Trigonal NbW2MoSe8 from first principles

The starting structure is that of WSe2 (P6_3/mmc), with 1/4 of the W replaced by Nb and 1/4 of the W replaced by Mo in one ordered arrangement.

PBE+D3(BJ): plane-wave DFT (VASP), gave the structure

Computing times, on virtual CPUs of a shared server
Method | k-points | One run
PBE+D3(BJ) (VASP) | 11×11×1 | 3 min on 2 CPUs
r2SCAN+rVV10 (VASP) | 11×11×1 | 29 min on 2 CPUs
One run is the wall time to compute the 12-atom cell from scratch, at fixed geometry with those k-points, plus any analysis of its bands, orbitals and charges, which differs between methods.

The density of states is a broadened average over interpolated bands, and can be 20% or more from the value at the Fermi level itself.

{"space_group": "P3m1 (No. 156)", "abc_angstrom": [3.314, 3.314, 25.382], "angles": [90, 90, 120], "sites": [["Se", "1a", 0, 0, 0.4406], ["Se", "1b", 0.3333, 0.6667, 0.1913], ["Se", "1a", 0, 0, 0.3097], ["Se", "1b", 0.3333, 0.6667, 0.0595], ["Se", "1a", 0, 0, 0.9408], ["Se", "1b", 0.3333, 0.6667, 0.6924], ["Se", "1a", 0, 0, 0.809], ["Se", "1b", 0.3333, 0.6667, 0.5568], ["Nb", "1a", 0, 0, 0.6245], ["Mo", "1b", 0.3333, 0.6667, 0.3751], ["W", "1a", 0, 0, 0.1254], ["W", "1b", 0.3333, 0.6667, 0.8749]]}

Property | PBE+D3(BJ)
Formation energy (eV/atom) | −0.651
Volume per atom (Å³) | 20.12
Density of states within 0.4 eV of E_F (states/eV per atom) | 0.22

It has no band gap in PBE+D3(BJ), and the states at the Fermi level are mainly Nb d and Se p.